Magnetic moments of ErMnO3 (P63cm)

The starting structure is Materials Project mp-19217.

Method
VASP relaxed the atoms and the lattice in PBE+U, with PBE PAW potentials (O, Mn_pv, Er_3), a 520 eV cutoff, Gaussian smearing of 0.05 eV, U = 3.9 eV on Mn d and 4×4×2 k-points along the computed cell's own vectors. r2SCAN was run once at that geometry, with no U, from the same starting spins. The spins are collinear and spin–orbit coupling is left out, so no moment has an orbital part. An atom's moment is the part within a sphere round it, so the atoms' moments needn't add up to the cell's. In a test, such moments on V to Ni lay typically 0.2 to 0.4 μB from measured ordered moments. In a test, a search of spin orders like the one below ended with antiparallel spins for three in four known antiferromagnets, and with parallel ones for seven in eight ferromagnets.

Computing times, on virtual CPUs of a shared Intel Xeon server
Method | k-points | Work | Runs | Total CPU time
PBE+U (VASP) | 4×4×2 | 1 cell of 30 atoms, relaxed | 6 | 4 h
r2SCAN (VASP) | 4×4×2 | 1 cell of 30 atoms, fixed geometry | 1 | 2.3 h
A total includes any relaxation, mostly from another method's geometry, and further runs for band edges, spin states, other properties or references, whose cells and meshes can differ.

The 4f electrons of Er are frozen in the core, as in Er³⁺, so no computed moment includes theirs. By Hund's rules the free ion has 9 μB, from spin and orbit together, and a crystal's field can lower that. The PBE+U formation energy is against the pure elements, each relaxed by the same method but with no U on Mn. It includes the fitted corrections of Wang et al. (2021) that the Materials Project uses: −0.687 eV for each O and −1.668 eV for each Mn. In a test on known compounds, such values lay typically 0.05 eV per atom from measured enthalpies, and over 0.18 in one case of ten. It doesn't show whether the crystal is stable against other compounds.

Structure
The crystal is hexagonal (P63cm). Its 30-atom cell in fractional coordinates:
a, b, c = 6.155, 6.155, 11.497 Å; α, β, γ = 90°, 90°, 120°
O 0.3333 0.6667 0.5199
O 0.6667 0.3333 0.0199
O 0.3333 0.6667 0.0199
O 0.6667 0.3333 0.5199
O 0 0 0.4719
O 0 0 0.9719
O 0 0.6397 0.3331
O 0.3603 0 0.8331
O 0.6397 0.6397 0.8331
O 0.3603 0.3603 0.3331
O 0.6397 0 0.3331
O 0 0.3603 0.8331
O 0 0.6941 0.6627
O 0.3059 0 0.1627
O 0.6941 0.6941 0.1627
O 0.3059 0.3059 0.6627
O 0.6941 0 0.6627
O 0 0.3059 0.1627
Mn 0 0.3335 0.9977
Mn 0.6665 0 0.4977
Mn 0.3335 0.3335 0.4977
Mn 0.6665 0.6665 0.9977
Mn 0.3335 0 0.9977
Mn 0 0.6665 0.4977
Er 0.3333 0.6667 0.7283
Er 0.6667 0.3333 0.2283
Er 0.3333 0.6667 0.2283
Er 0.6667 0.3333 0.7283
Er 0 0 0.273
Er 0 0 0.773

Spin moments in μB, without the 4f electrons of Er, in the same order of atoms:
PBE+U: 0.00 0.00 0.00 0.00 0.00 0.00 0.02 0.02 0.02 −0.02 −0.02 −0.02 0.02 0.02 0.02 −0.02 −0.02 −0.02 3.79 3.85 3.85 −3.85 −3.85 −3.79 0.00 0.00 0.00 0.00 0.00 0.00
r2SCAN: 0.02 −0.02 −0.02 0.02 0.02 −0.02 −0.01 −0.01 −0.01 0.01 0.01 0.01 0.00 0.00 0.00 0.00 0.00 0.00 3.61 3.69 3.69 −3.69 −3.69 −3.61 0.00 0.00 0.00 0.00 0.00 0.00

Results
Property | Method and value
Net spin moment of the 30-atom cell, without the 4f electrons of Er | PBE+U gives 0.00 μB, r2SCAN gives 0.00 μB
Formation energy | PBE+U gives −3.089 eV/atom
Volume | PBE+U gives 12.57 Å³ per atom

In PBE+U the state given has antiparallel spins that cancel, and a gap at the computed k-points. Its spins started with sizes of 5 μB on Mn. The crystal was first relaxed from a start with parallel spins, and two other patterns of signs were then tried at that geometry. The lower lay 3 meV per atom of Mn below the first state, so it was relaxed in its turn and is the one given. The first had parallel spins, with a net moment of 24.00 μB for this cell. So small a difference leaves the true order open. The relaxation kept the symmetry of the atoms and their starting spins. Any distortions of under 0.02 Å were then averaged out.

Experiment
The measured lattice constant c is 11.42 Å at 293 K (Aken et al., 2001; the middle of 3 reports), while PBE+U gives 11.497 Å. The measured lattice constant a is 6.1121 Å at 293 K (Aken et al., 2001; one of 2 reports), while PBE+U gives 6.155 Å. The measured magnetic order is antiferromagnetic at 20 K (Giraldo et al., 2021; one of 2 reports).